Relaxed structures: LiAuF4

In LiAuF4, a fraction x of the Li atoms was replaced by Na. Every composition used one cell of 12 atoms with 2 of these sites, and the atoms and the lattice relaxed.

LiAuF4 (C2/m), relaxed in r2SCAN (doubtful: two programs disagree under PBEsol):
{"group": "C2/m", "cell": {"a": 7.112, "b": 6.406, "c": 3.481, "beta": 101.36}, "sites": [["Au", "2d", 0, 0.5, 0.5], ["F", "4h", 0, 0.1978, 0.5], ["F", "4i", 0.2247, 0.5, 0.9141], ["Li", "2a", 0, 0, 0]]}

LiAuF4 (C2/m), relaxed in PBEsol (doubtful: two programs disagree under PBEsol):
{"group": "C2/m", "cell": {"a": 7.166, "b": 6.414, "c": 3.509, "beta": 101.9}, "sites": [["Au", "2d", 0, 0.5, 0.5], ["F", "4h", 0, 0.1985, 0.5], ["F", "4i", 0.2237, 0.5, 0.9134], ["Li", "2a", 0, 0, 0]]}

NaAuF4 (C2/m), relaxed in r2SCAN (doubtful: two programs disagree under PBEsol):
{"group": "C2/m", "cell": {"a": 7.296, "b": 6.542, "c": 3.873, "beta": 99.22}, "sites": [["Au", "2d", 0, 0.5, 0.5], ["F", "4h", 0, 0.2042, 0.5], ["F", "4i", 0.1889, 0.5, 0.9108], ["Na", "2a", 0, 0, 0]]}

NaAuF4 (C2/m), relaxed in PBEsol (doubtful: two programs disagree under PBEsol):
{"group": "C2/m", "cell": {"a": 7.434, "b": 6.58, "c": 3.896, "beta": 100.16}, "sites": [["Au", "2d", 0, 0.5, 0.5], ["F", "4h", 0, 0.2064, 0.5], ["F", "4i", 0.1887, 0.5, 0.9089], ["Na", "2a", 0, 0, 0]]}
